IrTaO4 (P2/c)

This crystal was modelled from TiTaO4 (P2/c) by replacing Ti by Ir.

Method
The geometry is from r2SCAN (our DFT code, 500 eV cutoff) under symmetry constraints. Single-point runs followed with the hybrid HSE06 (our DFT code). Values from PBEsol (our DFT code) and the machine-learned potential SevenNet-l3i5 follow a separate relaxation.

Computing times, on virtual CPUs of a shared AMD EPYC server
Method | k-points | One run
r2SCAN (our DFT code) | 7×6×7 | 90 s on 1 CPU
r2SCAN (VASP) | 7×6×7 | not given
PBEsol (our DFT code) | 7×6×7 | 49 s on 1 CPU
MN15-L (VASP) | 7×6×7 | not given
r2SCAN+rVV10 (VASP) | 7×6×7 | not given
HISS (our DFT code) | 4×3×4 | 71 s on 1 CPU
HSE06 (our DFT code) | 7×6×7 | 91 s on 6 CPUs
SevenNet-l3i5 | n/a | under 1 s on 1 CPU
One run is the wall time to compute the 12-atom cell from scratch, at fixed geometry with those k-points, plus any analysis of its bands, orbitals and charges, which differs between methods.

Spin-orbit coupling is left out of the properties listed below, though the crystal holds Ir.

Structure
Monoclinic, P2/c (No. 13), with a = 4.483 Å, b = 5.759 Å, c = 5.182 Å, β = 90.3°
O 4g (0.234, 0.118, 0.413), 4g (0.273, 0.609, 0.425)
Ir 2e (0, 0.146, 3/4)
Ta 2f (1/2, 0.338, 1/4)

Ta has 6 O at 1.94 to 2.08 Å; Ir has 6 O at 2.03 to 2.07 Å.

Stability
At 0 K, PBEsol finds no imaginary vibration at the zone centre.

Properties
Property | r2SCAN | HSE06 | PBEsol | SevenNet-l3i5
Band gap (eV) | 0.84 | 1.93 | 0.42 | n/a
Formation energy (eV/atom) | −2.026 | n/a | −1.853 | −1.816
Volume per atom (Å³) | 11.15 | n/a | 10.99 | 11.44
Bulk modulus (GPa) | n/a | n/a | 243 | 246
Harmonic-mean electron mass (m_e) | 0.665 | 0.657 | 0.644 | n/a
Harmonic-mean hole mass (m_e) | 1.60 | 1.51 | 1.50 | n/a
Shear modulus (GPa) | n/a | n/a | 75 | 66
Debye temperature from elasticity (K) | n/a | n/a | 394 | 373
Highest TO phonon at Γ (cm⁻¹) | n/a | n/a | 767 | 758

In r2SCAN the gap is indirect; the valence edge is mainly Ir d and O p; the conduction edge is mainly Ta d and Ir d. The hybrid HISS in our DFT code disagrees on the band gap, giving 2.76 eV.